Relaxed structures: HfSnO4

Films of HfSnO4 with (010) faces were cut to different thicknesses. Each has the bulk's composition, and bare surfaces. Indices refer to the conventional cell of the ordered crystal (Cmmm). On the tetragonal axes of the simpler crystal in which Sn and Hf aren't told apart, (010) is of the type {110}. The in-plane lattice was held at the bulk's, and all atoms relaxed.

HfSnO4 (Cmmm), relaxed in PBE:
{"group": "Cmmm", "cell": {"a": 6.858, "b": 6.91, "c": 3.228}, "sites": [["Hf", "2c", 0, 0.5, 0.5], ["O", "4g", 0.1944, 0.5, 0], ["O", "4j", 0, 0.1944, 0.5], ["Sn", "2a", 0, 0, 0]]}

The (010) surface of HfSnO4 (Cmmm), 3.5 Å film, relaxed in PBE:
6
Lattice="3.2276 0 0 0 6.8581 0 0 0 15.6861" pbc="T T F"
O 1.614 3.429 6.537
Hf 1.614 0 7.843
O 0 1.239 7.843
Sn 0 3.429 7.843
O 0 5.619 7.843
O 1.614 3.429 9.149
